Relaxed structures: HfMo2CrN4

In HfMo2CrN4, every Hf atom was replaced by Ti, Zr or Nb. Each began in the structure of HfMo2CrN4, and the atoms and the lattice relaxed within its symmetry.

TiMo2CrN4 (P3m1), unstable to distortion according to a learned potential, relaxed in PBEsol (VASP):
{"group": "P3m1", "cell": {"a": 2.802, "c": 10.873}, "sites": [["Cr", "1a", 0, 0, 0.4982], ["Mo", "1a", 0, 0, 0.0035], ["Mo", "1a", 0, 0, 0.7414], ["N", "1b", "1/3", "2/3", 0.3823], ["N", "1b", "1/3", "2/3", 0.8714], ["N", "1c", "2/3", "1/3", 0.1343], ["N", "1c", "2/3", "1/3", 0.6102], ["Ti", "1a", 0, 0, 0.2586]]}

ZrMo2CrN4 (P3m1), spin-polarized, unstable to distortion according to a learned potential, relaxed in PBEsol (VASP) (doubtful: two programs disagree under PBEsol):
{"group": "P3m1", "cell": {"a": 2.865, "c": 11.139}, "sites": [["Cr", "1a", 0, 0, 0.5055], ["Mo", "1a", 0, 0, 0.7416], ["Mo", "1a", 0, 0, 0.9945], ["N", "1b", "1/3", "2/3", 0.4004], ["N", "1b", "1/3", "2/3", 0.8667], ["N", "1c", "2/3", "1/3", 0.1166], ["N", "1c", "2/3", "1/3", 0.6164], ["Zr", "1a", 0, 0, 0.2582]]}

NbMo2CrN4 (P3m1), unstable to distortion according to a learned potential, relaxed in PBEsol (VASP) (doubtful: two programs disagree under PBEsol):
{"group": "P3m1", "cell": {"a": 2.822, "c": 11.063}, "sites": [["Cr", "1a", 0, 0, 0.5035], ["Mo", "1a", 0, 0, 0.742], ["Mo", "1a", 0, 0, 0.9976], ["N", "1b", "1/3", "2/3", 0.3909], ["N", "1b", "1/3", "2/3", 0.8696], ["N", "1c", "2/3", "1/3", 0.1251], ["N", "1c", "2/3", "1/3", 0.6128], ["Nb", "1a", 0, 0, 0.2585]]}

NbMo2CrN4 (P3m1), held on the lattice of HfMo2CrN4, relaxed in r2SCAN (VASP) (doubtful: two programs disagree under PBEsol):
{"group": "P3m1", "cell": {"a": 2.938, "c": 10.973}, "sites": [["Cr", "1a", 0, 0, 0.5044], ["Mo", "1a", 0, 0, 0.7414], ["Mo", "1a", 0, 0, 0.9971], ["N", "1b", "1/3", "2/3", 0.3882], ["N", "1b", "1/3", "2/3", 0.8703], ["N", "1c", "2/3", "1/3", 0.1259], ["N", "1c", "2/3", "1/3", 0.6134], ["Nb", "1a", 0, 0, 0.2592]]}

NbMo2CrN4 (P3m1), held on the lattice of HfMo2CrN4, relaxed in PBEsol (VASP) (doubtful: two programs disagree under PBEsol):
{"group": "P3m1", "cell": {"a": 2.865, "c": 11.059}, "sites": [["Cr", "1a", 0, 0, 0.5038], ["Mo", "1a", 0, 0, 0.7419], ["Mo", "1a", 0, 0, 0.9974], ["N", "1b", "1/3", "2/3", 0.3902], ["N", "1b", "1/3", "2/3", 0.8698], ["N", "1c", "2/3", "1/3", 0.1251], ["N", "1c", "2/3", "1/3", 0.6131], ["Nb", "1a", 0, 0, 0.2586]]}
